Relaxed structures: TiNbMo14

One point defect at a time was put into TiNbMo14: Mo vacancy (site 1 of 6); Nb-on-Mo antisite (site 1 of 6). The perfect cell has 32 atoms. Its lattice was held, and the atoms relaxed.

TiNbMo14 (Cmmm), relaxed in r2SCAN+D3(BJ):
{"group": "Cmmm", "cell": {"a": 6.287, "b": 8.883, "c": 8.908}, "sites": [["Mo", "2c", 0, 0.5, 0.5], ["Mo", "2d", 0, 0, 0.5], ["Mo", "4e", 0.25, 0.25, 0], ["Mo", "4f", 0.25, 0.25, 0.5], ["Mo", "8n", 0, 0.2487, 0.2502], ["Mo", "8o", 0.2495, 0, 0.2543], ["Nb", "2b", 0, 0.5, 0], ["Ti", "2a", 0, 0, 0]]}

A neutral Mo vacancy (site 1 of 6) in TiNbMo14 (Cmmm), 32-atom cell, relaxed in r2SCAN:
{"group": "Immm", "cell": {"a": 6.314, "b": 8.927, "c": 17.893}, "sites": [["Mo", "2a", 0, 0, 0], ["Mo", "2b", 0, 0.5, 0.5], ["Mo", "2c", 0, 0, 0.5], ["Mo", "8k", 0.25, 0.25, 0.25], ["Mo", "8l", 0, 0.2477, 0.3756], ["Mo", "8l", 0, 0.2506, 0.1232], ["Mo", "8m", 0.2478, 0.5, 0.1213], ["Mo", "8m", 0.2497, 0.5, 0.3774], ["Mo", "8n", 0.2483, 0.252, 0], ["Nb", "4j", 0, 0.5, 0.2494], ["Ti", "4i", 0, 0, 0.2484]]}

A neutral Mo vacancy (site 1 of 6) in TiNbMo14 (Cmmm), 32-atom cell, relaxed in PBEsol:
{"group": "Immm", "cell": {"a": 6.269, "b": 8.863, "c": 17.773}, "sites": [["Mo", "2a", 0, 0, 0], ["Mo", "2b", 0, 0.5, 0.5], ["Mo", "2c", 0, 0, 0.5], ["Mo", "8k", 0.25, 0.25, 0.25], ["Mo", "8l", 0, 0.2479, 0.3758], ["Mo", "8l", 0, 0.2506, 0.1233], ["Mo", "8m", 0.2481, 0.5, 0.1216], ["Mo", "8m", 0.25, 0.5, 0.377], ["Mo", "8n", 0.248, 0.2521, 0], ["Nb", "4j", 0, 0.5, 0.2494], ["Ti", "4i", 0, 0, 0.2488]]}

A neutral Mo vacancy (site 1 of 6) in TiNbMo14 (Cmmm), 32-atom cell, relaxed in r2SCAN+D3(BJ):
{"group": "Immm", "cell": {"a": 6.287, "b": 8.883, "c": 17.815}, "sites": [["Mo", "2a", 0, 0, 0], ["Mo", "2b", 0, 0.5, 0.5], ["Mo", "2c", 0, 0, 0.5], ["Mo", "8k", 0.25, 0.25, 0.25], ["Mo", "8l", 0, 0.2477, 0.3757], ["Mo", "8l", 0, 0.2508, 0.1232], ["Mo", "8m", 0.2475, 0.5, 0.1214], ["Mo", "8m", 0.2498, 0.5, 0.3773], ["Mo", "8n", 0.2481, 0.2523, 0], ["Nb", "4j", 0, 0.5, 0.2494], ["Ti", "4i", 0, 0, 0.2484]]}

A neutral Nb-on-Mo antisite (site 1 of 6) in TiNbMo14 (Cmmm), 32-atom cell, relaxed in r2SCAN:
{"group": "Immm", "cell": {"a": 6.314, "b": 8.927, "c": 17.893}, "sites": [["Mo", "2a", 0, 0, 0], ["Mo", "2b", 0, 0.5, 0.5], ["Mo", "2c", 0, 0, 0.5], ["Mo", "8k", 0.25, 0.25, 0.25], ["Mo", "8l", 0, 0.2481, 0.1253], ["Mo", "8l", 0, 0.2493, 0.3751], ["Mo", "8m", 0.2482, 0, 0.3765], ["Mo", "8m", 0.2497, 0, 0.1232], ["Mo", "8n", 0.2489, 0.2521, 0.5], ["Nb", "2d", 0, 0.5, 0], ["Nb", "4j", 0, 0.5, 0.2499], ["Ti", "4i", 0, 0, 0.2505]]}

A neutral Nb-on-Mo antisite (site 1 of 6) in TiNbMo14 (Cmmm), 32-atom cell, relaxed in PBEsol:
{"group": "Immm", "cell": {"a": 6.269, "b": 8.863, "c": 17.773}, "sites": [["Mo", "2a", 0, 0, 0], ["Mo", "2b", 0, 0.5, 0.5], ["Mo", "2c", 0, 0, 0.5], ["Mo", "8k", 0.25, 0.25, 0.25], ["Mo", "8l", 0, 0.2482, 0.1253], ["Mo", "8l", 0, 0.2494, 0.3751], ["Mo", "8m", 0.2483, 0, 0.3762], ["Mo", "8m", 0.2496, 0, 0.1234], ["Mo", "8n", 0.249, 0.2519, 0.5], ["Nb", "2d", 0, 0.5, 0], ["Nb", "4j", 0, 0.5, 0.2499], ["Ti", "4i", 0, 0, 0.2505]]}

A neutral Nb-on-Mo antisite (site 1 of 6) in TiNbMo14 (Cmmm), 32-atom cell, relaxed in r2SCAN+D3(BJ):
{"group": "Immm", "cell": {"a": 6.287, "b": 8.883, "c": 17.815}, "sites": [["Mo", "2a", 0, 0, 0], ["Mo", "2b", 0, 0.5, 0.5], ["Mo", "2c", 0, 0, 0.5], ["Mo", "8k", 0.25, 0.25, 0.25], ["Mo", "8l", 0, 0.2481, 0.1253], ["Mo", "8l", 0, 0.2493, 0.375], ["Mo", "8m", 0.2482, 0, 0.3764], ["Mo", "8m", 0.2496, 0, 0.1233], ["Mo", "8n", 0.249, 0.252, 0.5], ["Nb", "2d", 0, 0.5, 0], ["Nb", "4j", 0, 0.5, 0.2499], ["Ti", "4i", 0, 0, 0.2505]]}
